Relaxed structures: WP

A uniaxial stress strained WP along [010]. Positive strain is tensile. The atoms and the rest of the lattice relaxed, so that the only stress is the imposed one.

WP (Pnma), -0.75% uniaxial strain along [010], relaxed in r2SCAN (VASP):
{"group": "Pnma", "cell": {"a": 5.747, "b": 3.245, "c": 6.218}, "sites": [["P", "4c", 0.1854, 0.25, 0.4332], ["W", "4c", 0.0136, 0.25, 0.8122]]}

WP (Pnma), -0.75% uniaxial strain along [010], relaxed in PBEsol (VASP):
{"group": "Pnma", "cell": {"a": 5.7, "b": 3.205, "c": 6.237}, "sites": [["P", "4c", 0.1818, 0.25, 0.4359], ["W", "4c", 0.013, 0.25, 0.8115]]}

WP (Pnma), +0.75% uniaxial strain along [010], relaxed in r2SCAN (VASP):
{"group": "Pnma", "cell": {"a": 5.731, "b": 3.294, "c": 6.194}, "sites": [["P", "4c", 0.1856, 0.25, 0.4317], ["W", "4c", 0.0141, 0.25, 0.8126]]}

WP (Pnma), +0.75% uniaxial strain along [010], relaxed in PBEsol (VASP):
{"group": "Pnma", "cell": {"a": 5.682, "b": 3.253, "c": 6.213}, "sites": [["P", "4c", 0.1819, 0.25, 0.4343], ["W", "4c", 0.0136, 0.25, 0.812]]}

WP (Pnma), +1.5% uniaxial strain along [010], relaxed in r2SCAN (VASP):
{"group": "Pnma", "cell": {"a": 5.723, "b": 3.318, "c": 6.183}, "sites": [["P", "4c", 0.1858, 0.25, 0.431], ["W", "4c", 0.0143, 0.25, 0.8128]]}

WP (Pnma), +1.5% uniaxial strain along [010], relaxed in PBEsol (VASP):
{"group": "Pnma", "cell": {"a": 5.674, "b": 3.278, "c": 6.201}, "sites": [["P", "4c", 0.182, 0.25, 0.4335], ["W", "4c", 0.0138, 0.25, 0.8122]]}

WP (Pnma), +1.5% uniaxial strain along [010], other dimensions held, relaxed in r2SCAN (VASP):
{"group": "Pnma", "cell": {"a": 5.739, "b": 3.318, "c": 6.206}, "sites": [["P", "4c", 0.1865, 0.25, 0.4311], ["W", "4c", 0.0142, 0.25, 0.8128]]}

WP (Pnma), +1.5% uniaxial strain along [010], other dimensions held, relaxed in PBEsol (VASP):
{"group": "Pnma", "cell": {"a": 5.691, "b": 3.278, "c": 6.225}, "sites": [["P", "4c", 0.1827, 0.25, 0.4336], ["W", "4c", 0.0137, 0.25, 0.8121]]}
